ZrPoTe (P63mc)

ZrPoTe was derived from ZrSeTe (Cmc21) by replacing Se by Po.

We optimised the atoms and lattice with plane-wave r2SCAN+D3(BJ) in VASP, keeping the symmetry. We then ran the hybrid HSE06+D3(BJ) (VASP) and TM (VASP) on the result. For comparison we relaxed it with rev-vdW-DF2 (VASP).

Computing times, on virtual CPUs of a shared Intel Xeon server
Method | k-points | One run
r2SCAN+D3(BJ) (VASP) | 11×11×3 | 4.1 min on 2 CPUs
rev-vdW-DF2 (VASP) | 11×11×3 | 2.5 min on 2 CPUs
TM (VASP) | 11×11×3 | 6 min on 1 CPU
HSE06+D3(BJ) (VASP) | 12×12×4 | 67 min on 16 CPUs
One run is the wall time to compute the 6-atom cell from scratch, at fixed geometry with those k-points, plus any analysis of its bands, orbitals and charges, which differs between methods. HSE06+D3(BJ) (VASP) takes its exact exchange from every second k-point along each axis.

Spin-orbit coupling splits the 6p bands of Po by 2 eV or more, so the gaps, masses and densities of states of a method without it are rough. Optical values are for the mean permittivity over polarisations, from direct transitions, broadened by 0.1 eV or more, and lack excitons, local fields and phonons. They have a k-mesh of their own (18×18×6), which can leave them a few per cent off. Free electrons have Gaussian fillings of 0.2 eV here, and an assumed damping of 0.1 eV. In tests on known metals, the reflectance of orange or red light was typically 5 points off, but up to 30 in coloured ones such as copper and gold. In tests on known crystals, the index and extinction at 193 nm were typically 0.1 off, and at times 0.6. HSE06+D3(BJ) tends to make a metal's bands too wide and its moments too large, so a GGA is often nearer to measurement. TM is Tao and Mo's meta-GGA, which comes from an expansion of the density matrix. The density of states is a broadened average over interpolated bands, and can be 20% or more from the value at the Fermi level itself.

The crystal is hexagonal (P63mc). Its primitive cell in POSCAR format:
ZrPoTe
1.0
2.0048 -3.4725 0
2.0048 3.4725 0
0 0 13.9603
Po Zr Te
2 2 2
Direct
0.5 0.5 0.1232
0.5 0.5 0.6232
0.8333 0.1667 0.4862
0.1667 0.8333 0.9862
0.8333 0.1667 0.8621
0.1667 0.8333 0.3621

Formation energy (eV/atom): r2SCAN+D3(BJ) gives −0.906, rev-vdW-DF2 gives −0.748
Volume per atom (Å³): r2SCAN+D3(BJ) gives 32.40, rev-vdW-DF2 gives 31.59
Reflectance at 589 nm (%): r2SCAN+D3(BJ) gives 26.4, rev-vdW-DF2 gives 31.8, TM gives 28.8
Refractive index at 589 nm: r2SCAN+D3(BJ) gives 2.28, rev-vdW-DF2 gives 2.76, TM gives 2.59
Extinction coefficient at 193 nm: r2SCAN+D3(BJ) gives 1.59, rev-vdW-DF2 gives 1.71, TM gives 1.65
Density of states at E_F (states/eV per atom): r2SCAN+D3(BJ) gives 0.31, HSE06+D3(BJ) gives 0.24, rev-vdW-DF2 gives 0.39, TM gives 0.35

It has no band gap in r2SCAN+D3(BJ), and the states at the Fermi level are mainly Zr d. It has none in HSE06+D3(BJ) either.